Relaxed structures: Ge7Sn

One point defect at a time was put into strained Ge7Sn: Sn vacancy; Ge-on-Sn antisite. The perfect cell has 32 atoms. Its lattice was held, and the atoms relaxed.

Ge7Sn (P3m1), under +3% of biaxial strain in the (0001) plane, relaxed in PBE (GPAW):
{"group": "P3m1", "cell": {"a": 4.279, "c": 13.475}, "sites": [["Ge", "1a", 0, 0, 0.1577], ["Ge", "1a", 0, 0, 0.346], ["Ge", "1b", "1/3", "2/3", 0.1015], ["Ge", "1b", "1/3", "2/3", 0.4022], ["Ge", "1b", "1/3", "2/3", 0.5882], ["Ge", "1b", "1/3", "2/3", 0.9165], ["Ge", "1c", "2/3", "1/3", 0.6435], ["Sn", "1c", "2/3", "1/3", 0.8444]]}

A neutral Sn vacancy in Ge7Sn (P3m1), under +3% of biaxial strain in the (0001) plane, 32-atom cell, relaxed in PBE (GPAW):
{"group": "P3m1", "cell": {"a": 8.558, "c": 13.475}, "sites": [["Ge", "1a", 0, 0, 0.3655], ["Ge", "1b", "1/3", "2/3", 0.0851], ["Ge", "1b", "1/3", "2/3", 0.411], ["Ge", "1b", "1/3", "2/3", 0.5968], ["Ge", "1b", "1/3", "2/3", 0.8992], ["Ge", "1c", "2/3", "1/3", 0.6549], ["Ge", "1c", "2/3", "1/3", 0.8465], ["Ge", "3d", 0.0028, 0.5014, 0.3501], ["Ge", "3d", 0.1659, 0.3318, 0.8422], ["Ge", "3d", 0.1665, 0.3331, 0.6537], ["Ge", "3d", 0.2958, 0.1479, 0.0905], ["Ge", "3d", 0.3297, 0.1648, 0.9045], ["Ge", "3d", 0.331, 0.1655, 0.597], ["Ge", "3d", 0.3375, 0.1688, 0.4086], ["Sn", "3d", 0.5028, 0.0057, 0.1486]]}

A neutral Ge-on-Sn antisite in Ge7Sn (P3m1), under +3% of biaxial strain in the (0001) plane, 32-atom cell, relaxed in PBE (GPAW):
{"group": "P3m1", "cell": {"a": 8.558, "c": 13.475}, "sites": [["Ge", "1a", 0, 0, 0.1545], ["Ge", "1a", 0, 0, 0.3471], ["Ge", "1b", "1/3", "2/3", 0.0834], ["Ge", "1b", "1/3", "2/3", 0.412], ["Ge", "1b", "1/3", "2/3", 0.598], ["Ge", "1b", "1/3", "2/3", 0.8985], ["Ge", "1c", "2/3", "1/3", 0.6544], ["Ge", "1c", "2/3", "1/3", 0.8455], ["Ge", "3d", 0.0003, 0.5001, 0.3559], ["Ge", "3d", 0.1664, 0.3327, 0.8424], ["Ge", "3d", 0.1665, 0.3329, 0.6539], ["Ge", "3d", 0.3202, 0.1601, 0.0874], ["Ge", "3d", 0.3308, 0.1654, 0.9012], ["Ge", "3d", 0.3319, 0.1659, 0.4096], ["Ge", "3d", 0.3321, 0.1661, 0.5966], ["Sn", "3d", 0.0002, 0.5001, 0.1552]]}
